Relaxed structures: GeSi3O8

In GeSi3O8, one Si atom in 6 (site 2 of 2) was replaced by B, Ga or Ag. All runs used one cell of 24 atoms, in which the atoms and the lattice relaxed.

B substituting for Si (site 2 of 2) in GeSi3O8 (Cmmm), 1 in 6, relaxed in PBE (Quantum ESPRESSO):
24
Lattice="0.0427 -6.1348 0 -6.1954 0.0437 0 3.119 -3.0892 -5.4173" pbc="T T T"
O -1.122 -6.057 -5.395
O 1.175 -6.104 -5.385
Ge -3.089 -6.027 -5.344
Si 0.029 -6.078 -4.052
O -3.104 -4.801 -4.072
Si -3.107 -3.12 -4.069
O 0.032 -7.966 -3.998
O -0.019 -4.218 -4.033
O -2.981 -7.348 -3.937
B -2.452 -6.905 -2.712
O -1.276 -6.177 -2.712
O 1.045 -6.069 -2.712
O -4.295 -3.028 -2.712
O -1.916 -3.038 -2.712
Si 0.043 -3.04 -2.712
O -3.024 -1.213 -1.486
Si 0.029 -6.078 -1.371
O -3.104 -4.801 -1.351
O -0.019 -4.218 -1.39
Si -3.107 -3.12 -1.355
O -0.011 -1.832 -1.425
Ge -3.089 -6.027 -0.079
O -5.021 -6.061 -0.038
O -1.122 -6.057 -0.028

Ga substituting for Si (site 2 of 2) in GeSi3O8 (Cmmm), 1 in 6, relaxed in PBE (Quantum ESPRESSO):
{"group": "Immm", "cell": {"a": 6.088, "b": 6.192, "c": 11.097}, "sites": [["Ga", "2d", 0, 0.5, 0], ["Ge", "4j", 0, 0.5, 0.2507], ["O", "4g", 0, 0.1832, 0], ["O", "4h", 0, 0.1904, 0.5], ["O", "8l", 0, 0.1854, 0.246], ["O", "8m", 0.1949, 0.5, 0.3819], ["O", "8m", 0.2101, 0.5, 0.1302], ["Si", "2b", 0, 0.5, 0.5], ["Si", "4i", 0, 0, 0.1211], ["Si", "4i", 0, 0, 0.373]]}

Ag substituting for Si (site 2 of 2) in GeSi3O8 (Cmmm), 1 in 6, spin-polarized, relaxed in PBE (Quantum ESPRESSO):
{"group": "Immm", "cell": {"a": 6.156, "b": 6.292, "c": 11.126}, "sites": [["Ag", "2d", 0, 0.5, 0], ["Ge", "4j", 0, 0.5, 0.2552], ["O", "4g", 0, 0.1706, 0], ["O", "4h", 0, 0.1866, 0.5], ["O", "8l", 0, 0.1834, 0.2474], ["O", "8m", 0.1933, 0.5, 0.3823], ["O", "8m", 0.2096, 0.5, 0.1351], ["Si", "2b", 0, 0.5, 0.5], ["Si", "4i", 0, 0, 0.1243], ["Si", "4i", 0, 0, 0.3749]]}
